Relaxed structures: Fe2As

Films of Fe2As with (001) faces were cut to different thicknesses. Each has the bulk's composition, and bare surfaces. The in-plane lattice was held at the bulk's, and all atoms relaxed.

The (001) surface of Fe2As (P4/nmm), 11.5 Å film, spin-polarized, relaxed in PBEsol:
12
Lattice="3.5732 0 0 0 3.5732 0 0 0 22.4708" pbc="T T F"
As 1.787 0 6.659
Fe 0 1.787 6.705
Fe 0 0 8.34
Fe 1.787 1.787 8.34
As 0 1.787 9.938
Fe 1.787 0 10.217
Fe 0 1.787 12.253
As 1.787 0 12.533
Fe 0 0 14.131
Fe 1.787 1.787 14.131
Fe 1.787 0 15.766
As 0 1.787 15.811
